Relaxed structures: In5GaAsPSb4

A uniaxial stress strained In5GaAsPSb4 along [100]. Positive strain is tensile. Indices refer to the conventional cell of the ordered crystal (Cm). The atoms and the rest of the lattice relaxed, so that the only stress is the imposed one.

In5GaAsPSb4 (Cm), relaxed in BEEF-vdW (VASP):
{"group": "Cm", "cell": {"a": 19.714, "b": 4.544, "c": 9.116, "beta": 103.32}, "sites": [["As", "2a", 0.0807, 0, 0.8086], ["Ga", "2a", 0.0022, 0, 0.9943], ["In", "2a", 0.0059, 0, 0.5128], ["In", "2a", 0.1615, 0.5, 0.853], ["In", "2a", 0.1732, 0.5, 0.3133], ["In", "2a", 0.3263, 0, 0.1555], ["In", "2a", 0.3324, 0, 0.6724], ["P", "2a", 0.2514, 0.5, 0.1177], ["Sb", "2a", 0.084, 0, 0.2773], ["Sb", "2a", 0.2436, 0.5, 0.6271], ["Sb", "2a", 0.4153, 0, 0.4558], ["Sb", "2a", 0.4234, 0, 0.9623]]}

In5GaAsPSb4 (Cm), relaxed in r2SCAN+rVV10 (our DFT code):
{"group": "Cm", "cell": {"a": 19.267, "b": 4.435, "c": 8.897, "beta": 103.29}, "sites": [["As", "2a", 0.0803, 0, 0.8088], ["Ga", "2a", 0.0022, 0, 0.9945], ["In", "2a", 0.0063, 0, 0.5133], ["In", "2a", 0.1607, 0.5, 0.8525], ["In", "2a", 0.1735, 0.5, 0.3139], ["In", "2a", 0.3266, 0, 0.1551], ["In", "2a", 0.3324, 0, 0.6723], ["P", "2a", 0.2517, 0.5, 0.1168], ["Sb", "2a", 0.0839, 0, 0.2773], ["Sb", "2a", 0.2431, 0.5, 0.6278], ["Sb", "2a", 0.4154, 0, 0.4554], ["Sb", "2a", 0.4239, 0, 0.9623]]}

In5GaAsPSb4 (Cm), relaxed in LDA (CP2K):
{"group": "Cm", "cell": {"a": 19.097, "b": 4.402, "c": 8.825, "beta": 103.3}, "sites": [["As", "2a", 0.4196, 0.5, 0.1917], ["Ga", "2a", 0.498, 0.5, 0.005], ["In", "2a", 0.1675, 0.5, 0.3277], ["In", "2a", 0.1734, 0.5, 0.8447], ["In", "2a", 0.3267, 0, 0.6857], ["In", "2a", 0.339, 0, 0.148], ["In", "2a", 0.494, 0.5, 0.4874], ["P", "2a", 0.2483, 0, 0.8828], ["Sb", "2a", 0.0764, 0.5, 0.0376], ["Sb", "2a", 0.0846, 0.5, 0.5447], ["Sb", "2a", 0.2564, 0, 0.3724], ["Sb", "2a", 0.416, 0.5, 0.7224]]}

In5GaAsPSb4 (Cm), -0.5% uniaxial strain along [100], relaxed in r2SCAN (our DFT code):
{"group": "Cm", "cell": {"a": 19.268, "b": 4.464, "c": 8.952, "beta": 103.28}, "sites": [["As", "2a", 0.4195, 0.5, 0.1914], ["Ga", "2a", 0.4977, 0.5, 0.0057], ["In", "2a", 0.1677, 0.5, 0.3278], ["In", "2a", 0.1733, 0.5, 0.8446], ["In", "2a", 0.3268, 0, 0.686], ["In", "2a", 0.3391, 0, 0.1474], ["In", "2a", 0.4939, 0.5, 0.4866], ["P", "2a", 0.2484, 0, 0.8827], ["Sb", "2a", 0.0762, 0.5, 0.0381], ["Sb", "2a", 0.0846, 0.5, 0.5444], ["Sb", "2a", 0.2568, 0, 0.3725], ["Sb", "2a", 0.4162, 0.5, 0.7228]]}

In5GaAsPSb4 (Cm), -0.5% uniaxial strain along [100], relaxed in PBEsol (our DFT code):
{"group": "Cm", "cell": {"a": 19.151, "b": 4.444, "c": 8.911, "beta": 103.31}, "sites": [["As", "2a", 0.4193, 0.5, 0.1914], ["Ga", "2a", 0.4979, 0.5, 0.0055], ["In", "2a", 0.1677, 0.5, 0.3278], ["In", "2a", 0.1735, 0.5, 0.8447], ["In", "2a", 0.3267, 0, 0.6864], ["In", "2a", 0.339, 0, 0.1472], ["In", "2a", 0.4937, 0.5, 0.4864], ["P", "2a", 0.2482, 0, 0.8828], ["Sb", "2a", 0.0763, 0.5, 0.0379], ["Sb", "2a", 0.0846, 0.5, 0.5446], ["Sb", "2a", 0.2569, 0, 0.3729], ["Sb", "2a", 0.4162, 0.5, 0.7224]]}

In5GaAsPSb4 (Cm), -0.5% uniaxial strain along [100], relaxed in LDA (CP2K):
{"group": "Cm", "cell": {"a": 19.001, "b": 4.41, "c": 8.839, "beta": 103.29}, "sites": [["As", "2a", 0.0805, 0, 0.8083], ["Ga", "2a", 0.0019, 0, 0.9949], ["In", "2a", 0.0061, 0, 0.5129], ["In", "2a", 0.161, 0.5, 0.8522], ["In", "2a", 0.1733, 0.5, 0.3143], ["In", "2a", 0.3267, 0, 0.1555], ["In", "2a", 0.3324, 0, 0.6722], ["P", "2a", 0.2518, 0.5, 0.1173], ["Sb", "2a", 0.0839, 0, 0.2775], ["Sb", "2a", 0.2434, 0.5, 0.6273], ["Sb", "2a", 0.4154, 0, 0.4554], ["Sb", "2a", 0.4236, 0, 0.9621]]}

In5GaAsPSb4 (Cm), +0.5% uniaxial strain along [100], relaxed in r2SCAN (our DFT code):
{"group": "Cm", "cell": {"a": 19.462, "b": 4.449, "c": 8.924, "beta": 103.29}, "sites": [["As", "2a", 0.4197, 0.5, 0.1916], ["Ga", "2a", 0.4976, 0.5, 0.0056], ["In", "2a", 0.1674, 0.5, 0.3276], ["In", "2a", 0.1735, 0.5, 0.845], ["In", "2a", 0.3267, 0, 0.6858], ["In", "2a", 0.3392, 0, 0.1479], ["In", "2a", 0.4941, 0.5, 0.4872], ["P", "2a", 0.2487, 0, 0.8829], ["Sb", "2a", 0.0761, 0.5, 0.0375], ["Sb", "2a", 0.0847, 0.5, 0.5445], ["Sb", "2a", 0.2564, 0, 0.3719], ["Sb", "2a", 0.4161, 0.5, 0.7225]]}

In5GaAsPSb4 (Cm), +0.5% uniaxial strain along [100], relaxed in PBEsol (our DFT code):
{"group": "Cm", "cell": {"a": 19.343, "b": 4.429, "c": 8.883, "beta": 103.32}, "sites": [["As", "2a", 0.0804, 0, 0.8084], ["Ga", "2a", 0.0022, 0, 0.9946], ["In", "2a", 0.0061, 0, 0.5129], ["In", "2a", 0.1609, 0.5, 0.8522], ["In", "2a", 0.1735, 0.5, 0.3138], ["In", "2a", 0.3263, 0, 0.1549], ["In", "2a", 0.3326, 0, 0.6723], ["P", "2a", 0.2515, 0.5, 0.117], ["Sb", "2a", 0.084, 0, 0.2778], ["Sb", "2a", 0.2435, 0.5, 0.6278], ["Sb", "2a", 0.4153, 0, 0.4553], ["Sb", "2a", 0.4237, 0, 0.9628]]}

In5GaAsPSb4 (Cm), +0.5% uniaxial strain along [100], relaxed in LDA (CP2K):
{"group": "Cm", "cell": {"a": 19.192, "b": 4.395, "c": 8.811, "beta": 103.31}, "sites": [["As", "2a", 0.4197, 0.5, 0.1918], ["Ga", "2a", 0.498, 0.5, 0.005], ["In", "2a", 0.1673, 0.5, 0.3277], ["In", "2a", 0.1735, 0.5, 0.8449], ["In", "2a", 0.3266, 0, 0.6856], ["In", "2a", 0.3391, 0, 0.1483], ["In", "2a", 0.4941, 0.5, 0.4877], ["P", "2a", 0.2485, 0, 0.8829], ["Sb", "2a", 0.0764, 0.5, 0.0373], ["Sb", "2a", 0.0847, 0.5, 0.5447], ["Sb", "2a", 0.2563, 0, 0.372], ["Sb", "2a", 0.416, 0.5, 0.7222]]}

In5GaAsPSb4 (Cm), +1% uniaxial strain along [100], relaxed in r2SCAN (our DFT code):
{"group": "Cm", "cell": {"a": 19.558, "b": 4.441, "c": 8.911, "beta": 103.3}, "sites": [["As", "2a", 0.4198, 0.5, 0.1916], ["Ga", "2a", 0.4975, 0.5, 0.0055], ["In", "2a", 0.1672, 0.5, 0.3276], ["In", "2a", 0.1736, 0.5, 0.8451], ["In", "2a", 0.3266, 0, 0.6857], ["In", "2a", 0.3392, 0, 0.1482], ["In", "2a", 0.4942, 0.5, 0.4875], ["P", "2a", 0.2488, 0, 0.883], ["Sb", "2a", 0.0761, 0.5, 0.0372], ["Sb", "2a", 0.0847, 0.5, 0.5445], ["Sb", "2a", 0.2562, 0, 0.3716], ["Sb", "2a", 0.416, 0.5, 0.7224]]}

In5GaAsPSb4 (Cm), +1% uniaxial strain along [100], relaxed in PBEsol (our DFT code):
{"group": "Cm", "cell": {"a": 19.439, "b": 4.421, "c": 8.869, "beta": 103.33}, "sites": [["As", "2a", 0.4197, 0.5, 0.1917], ["Ga", "2a", 0.4977, 0.5, 0.0054], ["In", "2a", 0.1673, 0.5, 0.3276], ["In", "2a", 0.1738, 0.5, 0.8452], ["In", "2a", 0.3265, 0, 0.6861], ["In", "2a", 0.3392, 0, 0.148], ["In", "2a", 0.494, 0.5, 0.4874], ["P", "2a", 0.2486, 0, 0.8831], ["Sb", "2a", 0.0762, 0.5, 0.0369], ["Sb", "2a", 0.0847, 0.5, 0.5448], ["Sb", "2a", 0.2563, 0, 0.3719], ["Sb", "2a", 0.416, 0.5, 0.722]]}

In5GaAsPSb4 (Cm), +1% uniaxial strain along [100], relaxed in BEEF-vdW (VASP):
{"group": "Cm", "cell": {"a": 19.911, "b": 4.529, "c": 9.089, "beta": 103.34}, "sites": [["As", "2a", 0.0805, 0, 0.8086], ["Ga", "2a", 0.0023, 0, 0.9946], ["In", "2a", 0.0058, 0, 0.5123], ["In", "2a", 0.1614, 0.5, 0.8524], ["In", "2a", 0.1734, 0.5, 0.3135], ["In", "2a", 0.3261, 0, 0.1551], ["In", "2a", 0.3327, 0, 0.6724], ["P", "2a", 0.2511, 0.5, 0.1174], ["Sb", "2a", 0.0842, 0, 0.2777], ["Sb", "2a", 0.244, 0.5, 0.6277], ["Sb", "2a", 0.4152, 0, 0.4556], ["Sb", "2a", 0.4235, 0, 0.9628]]}

In5GaAsPSb4 (Cm), +1% uniaxial strain along [100], relaxed in r2SCAN+rVV10 (our DFT code):
{"group": "Cm", "cell": {"a": 19.459, "b": 4.419, "c": 8.869, "beta": 103.31}, "sites": [["As", "2a", 0.4198, 0.5, 0.1914], ["Ga", "2a", 0.4977, 0.5, 0.0054], ["In", "2a", 0.1673, 0.5, 0.3276], ["In", "2a", 0.1735, 0.5, 0.8453], ["In", "2a", 0.3264, 0, 0.6859], ["In", "2a", 0.3394, 0, 0.148], ["In", "2a", 0.494, 0.5, 0.4873], ["P", "2a", 0.2486, 0, 0.8833], ["Sb", "2a", 0.0761, 0.5, 0.0371], ["Sb", "2a", 0.0847, 0.5, 0.5447], ["Sb", "2a", 0.2565, 0, 0.3715], ["Sb", "2a", 0.416, 0.5, 0.7223]]}

In5GaAsPSb4 (Cm), +1% uniaxial strain along [100], relaxed in LDA (CP2K):
{"group": "Cm", "cell": {"a": 19.288, "b": 4.387, "c": 8.798, "beta": 103.32}, "sites": [["As", "2a", 0.4198, 0.5, 0.1919], ["Ga", "2a", 0.4979, 0.5, 0.005], ["In", "2a", 0.1672, 0.5, 0.3276], ["In", "2a", 0.1736, 0.5, 0.845], ["In", "2a", 0.3266, 0, 0.6855], ["In", "2a", 0.3391, 0, 0.1486], ["In", "2a", 0.4942, 0.5, 0.488], ["P", "2a", 0.2486, 0, 0.883], ["Sb", "2a", 0.0763, 0.5, 0.0369], ["Sb", "2a", 0.0847, 0.5, 0.5447], ["Sb", "2a", 0.2561, 0, 0.3717], ["Sb", "2a", 0.4159, 0.5, 0.7221]]}

In5GaAsPSb4 (Cm), +1% uniaxial strain along [100], other dimensions held, relaxed in r2SCAN (our DFT code):
{"group": "Cm", "cell": {"a": 19.558, "b": 4.456, "c": 8.943, "beta": 103.41}, "sites": [["As", "2a", 0.0803, 0, 0.8084], ["Ga", "2a", 0.0025, 0, 0.9943], ["In", "2a", 0.0058, 0, 0.5124], ["In", "2a", 0.1609, 0.5, 0.8518], ["In", "2a", 0.1733, 0.5, 0.3142], ["In", "2a", 0.3265, 0, 0.155], ["In", "2a", 0.3327, 0, 0.6723], ["P", "2a", 0.2512, 0.5, 0.1173], ["Sb", "2a", 0.084, 0, 0.2776], ["Sb", "2a", 0.2438, 0.5, 0.6283], ["Sb", "2a", 0.4153, 0, 0.4557], ["Sb", "2a", 0.4238, 0, 0.9627]]}

In5GaAsPSb4 (Cm), +1% uniaxial strain along [100], other dimensions held, relaxed in PBEsol (our DFT code):
{"group": "Cm", "cell": {"a": 19.439, "b": 4.436, "c": 8.902, "beta": 103.44}, "sites": [["As", "2a", 0.4196, 0.5, 0.1917], ["Ga", "2a", 0.4977, 0.5, 0.0056], ["In", "2a", 0.1673, 0.5, 0.3277], ["In", "2a", 0.1737, 0.5, 0.8451], ["In", "2a", 0.3266, 0, 0.6862], ["In", "2a", 0.3391, 0, 0.148], ["In", "2a", 0.4941, 0.5, 0.4875], ["P", "2a", 0.2486, 0, 0.8828], ["Sb", "2a", 0.0763, 0.5, 0.037], ["Sb", "2a", 0.0847, 0.5, 0.5445], ["Sb", "2a", 0.2564, 0, 0.372], ["Sb", "2a", 0.416, 0.5, 0.722]]}

In5GaAsPSb4 (Cm), +1% uniaxial strain along [100], other dimensions held, relaxed in LDA (CP2K):
{"group": "Cm", "cell": {"a": 19.288, "b": 4.402, "c": 8.83, "beta": 103.42}, "sites": [["As", "2a", 0.0803, 0, 0.8081], ["Ga", "2a", 0.0021, 0, 0.9949], ["In", "2a", 0.0058, 0, 0.5119], ["In", "2a", 0.161, 0.5, 0.8514], ["In", "2a", 0.1733, 0.5, 0.3145], ["In", "2a", 0.3265, 0, 0.1551], ["In", "2a", 0.3327, 0, 0.6723], ["P", "2a", 0.2514, 0.5, 0.1173], ["Sb", "2a", 0.0841, 0, 0.2779], ["Sb", "2a", 0.2439, 0.5, 0.6282], ["Sb", "2a", 0.4153, 0, 0.4555], ["Sb", "2a", 0.4236, 0, 0.9629]]}
